Relaxed structures: SrZrPdTe3

In SrZrPdTe3, one Pd atom in 4 was replaced by Fe or Sn. All runs used one cell of 24 atoms, in which the atoms and the lattice relaxed.

SrZrPdTe3 (P21/m), relaxed in PBEsol (VASP):
{"group": "P2_1/m", "cell": {"a": 7.986, "b": 4.104, "c": 10.337, "beta": 107.55}, "sites": [["Pd", "2e", 0.4171, 0.25, 0.8921], ["Sr", "2e", 0.2484, 0.25, 0.2036], ["Te", "2e", 0.0707, 0.75, 0.3763], ["Te", "2e", 0.2255, 0.75, 0.955], ["Te", "2e", 0.436, 0.25, 0.6383], ["Zr", "2e", 0.2086, 0.75, 0.6836]]}

SrZrPdTe3 (P21/m), relaxed in GAM (VASP) (doubtful: this method may have relaxed the cell to another structure than the given one):
{"group": "P2_1/m", "cell": {"a": 8.413, "b": 4.316, "c": 10.608, "beta": 106.98}, "sites": [["Pd", "2e", 0.3438, 0.25, 0.8783], ["Sr", "2e", 0.2458, 0.25, 0.2091], ["Te", "2e", 0.0694, 0.75, 0.3783], ["Te", "2e", 0.195, 0.75, 0.9539], ["Te", "2e", 0.4254, 0.25, 0.6524], ["Zr", "2e", 0.201, 0.75, 0.6877]]}

Fe substituting for Pd in SrZrPdTe3 (P21/m), 1 in 4, spin-polarized, relaxed in r2SCAN (VASP):
24
Lattice="0 8.3527 0 8.2282 -4.1764 -0.0229 -5.0098 0 -9.8896" pbc="T T T"
Te 1.138 -1.044 -9.529
Te 1.206 3.132 -9.478
Pd -0.546 1.024 -8.87
Pd -0.546 5.241 -8.87
Sr -3.588 3.132 -7.853
Sr -3.637 7.309 -7.796
Zr 0.483 -1.044 -6.778
Zr 0.527 3.132 -6.771
Te -1.47 1.055 -6.363
Te -1.47 5.21 -6.363
Te 2.583 1.02 -6.229
Te 2.583 5.244 -6.229
Te 0.652 -1.044 -3.722
Te 0.66 3.132 -3.697
Te 4.707 3.132 -3.556
Te 4.726 -1.044 -3.431
Zr 2.724 1.03 -3.152
Zr 2.724 5.235 -3.152
Sr 6.879 -3.162 -2.089
Sr 6.879 1.074 -2.089
Pd 3.727 3.132 -1.071
Fe 3.641 -1.044 -1.001
Te 2.019 1.015 -0.431
Te 2.019 5.25 -0.431

Fe substituting for Pd in SrZrPdTe3 (P21/m), 1 in 4, spin-polarized, relaxed in PBEsol (VASP):
24
Lattice="0 8.2047 0 8.0337 -4.1023 -0.0269 -4.8863 0 -9.7776" pbc="T T T"
Te 1.092 -1.026 -9.435
Te 1.184 3.077 -9.371
Pd -0.568 1.025 -8.752
Pd -0.568 5.129 -8.752
Sr -3.512 3.077 -7.816
Sr -3.548 7.179 -7.713
Zr 0.452 -1.026 -6.71
Zr 0.499 3.077 -6.688
Te -1.479 1.041 -6.239
Te -1.479 5.112 -6.239
Te 2.533 0.997 -6.144
Te 2.533 5.156 -6.144
Te 0.626 -1.026 -3.712
Te 0.659 3.077 -3.669
Te 4.632 3.077 -3.545
Te 4.672 -1.026 -3.429
Zr 2.688 0.986 -3.115
Zr 2.688 5.168 -3.115
Sr 6.732 -3.104 -2.055
Sr 6.732 1.053 -2.055
Pd 3.649 3.077 -1.052
Fe 3.607 -1.026 -1.02
Te 1.973 0.955 -0.443
Te 1.973 5.199 -0.443

Fe substituting for Pd in SrZrPdTe3 (P21/m), 1 in 4, spin-polarized, relaxed in GAM (VASP) (doubtful: this method may have relaxed the cell to another structure than the given one):
24
Lattice="0 8.4853 0 8.3747 -4.2426 -0.0216 -5.1012 0 -10.1194" pbc="T T T"
Te 1.16 -1.061 -9.782
Te 1.385 3.182 -9.677
Pd -0.363 1.13 -8.994
Pd -0.363 5.234 -8.994
Sr -3.615 3.182 -8.075
Sr -3.781 7.425 -7.89
Zr 0.497 -1.061 -7.027
Zr 0.558 3.182 -6.977
Te -1.455 1.066 -6.528
Te -1.455 5.298 -6.528
Te 2.609 1.009 -6.357
Te 2.609 5.355 -6.357
Te 0.656 -1.061 -3.855
Te 0.712 3.182 -3.8
Te 4.803 -1.061 -3.499
Te 4.719 3.182 -3.533
Zr 2.75 0.978 -3.166
Zr 2.75 5.386 -3.166
Sr 7.062 -3.211 -2.158
Sr 7.062 1.089 -2.158
Fe 3.607 -1.061 -1.135
Pd 3.44 3.182 -1.141
Te 1.966 0.948 -0.445
Te 1.966 5.416 -0.445

Sn substituting for Pd in SrZrPdTe3 (P21/m), 1 in 4, relaxed in r2SCAN (VASP):
24
Lattice="0 8.3686 0 8.5751 -4.1843 -0.1109 -5.1134 0 -9.5298" pbc="T T T"
Te 1.738 -1.046 -9.281
Te 1.522 3.138 -9.271
Pd -0.09 0.953 -8.895
Pd -0.09 5.323 -8.895
Sr -3.787 7.323 -7.329
Sr -3.679 3.138 -7.194
Zr 0.73 -1.046 -6.652
Zr 0.68 3.138 -6.629
Te -1.284 1.009 -6.41
Te -1.284 5.267 -6.41
Te 2.728 1.06 -5.955
Te 2.728 5.216 -5.955
Te 4.966 -1.046 -3.793
Te 0.757 -1.046 -3.615
Te 0.828 3.138 -3.595
Te 4.752 3.138 -3.209
Zr 2.869 0.933 -2.886
Zr 2.869 5.343 -2.886
Sr 7.174 -3.121 -2.335
Sr 7.174 1.029 -2.335
Pd 3.398 3.138 -0.812
Sn 3.756 -1.046 -0.741
Te 1.542 1.165 -0.304
Te 1.542 5.111 -0.304

Sn substituting for Pd in SrZrPdTe3 (P21/m), 1 in 4, relaxed in PBEsol (VASP):
24
Lattice="0 8.2604 0 8.3925 -4.1302 -0.0968 -5.0181 0 -9.3675" pbc="T T T"
Te 1.527 3.098 -9.151
Te 1.748 -1.033 -9.149
Pd -0.089 0.978 -8.733
Pd -0.089 5.217 -8.733
Sr -3.707 7.228 -7.16
Sr -3.609 3.098 -7.065
Zr 0.696 -1.033 -6.561
Zr 0.651 3.098 -6.534
Te -1.289 0.999 -6.264
Te -1.289 5.196 -6.264
Te 2.66 1.042 -5.827
Te 2.66 5.153 -5.827
Te 4.848 -1.033 -3.751
Te 0.733 -1.033 -3.566
Te 0.815 3.098 -3.533
Te 4.652 3.098 -3.177
Zr 2.808 0.919 -2.811
Zr 2.808 5.277 -2.811
Sr 7.001 -3.078 -2.332
Sr 7.001 1.013 -2.332
Sn 3.681 -1.033 -0.695
Pd 3.335 3.098 -0.745
Te 1.47 1.155 -0.275
Te 1.47 5.041 -0.275

Sn substituting for Pd in SrZrPdTe3 (P21/m), 1 in 4, relaxed in GAM (VASP) (doubtful: this method may have relaxed the cell to another structure than the given one):
24
Lattice="0 8.6186 0 8.7524 -4.3093 -0.014 -5.3312 0 -9.8686" pbc="T T T"
Te 1.811 -1.077 -9.486
Te 1.66 3.232 -9.487
Pd 0.173 1.052 -8.784
Pd 0.173 5.412 -8.784
Sr -3.902 3.232 -7.539
Sr -3.977 7.541 -7.518
Zr 0.602 -1.077 -6.889
Zr 0.651 3.232 -6.833
Te -1.381 1.082 -6.571
Te -1.381 5.382 -6.571
Te 2.669 1.06 -6.117
Te 2.669 5.404 -6.117
Te 4.982 -1.077 -3.854
Te 0.689 -1.077 -3.764
Te 0.806 3.232 -3.708
Te 4.752 3.232 -3.333
Zr 2.841 0.882 -3.026
Zr 2.841 5.582 -3.026
Sr 7.294 -3.223 -2.298
Sr 7.294 1.069 -2.298
Pd 3.078 3.232 -1.228
Sn 3.575 -1.077 -0.565
Te 1.568 1.105 -0.396
Te 1.568 5.359 -0.396
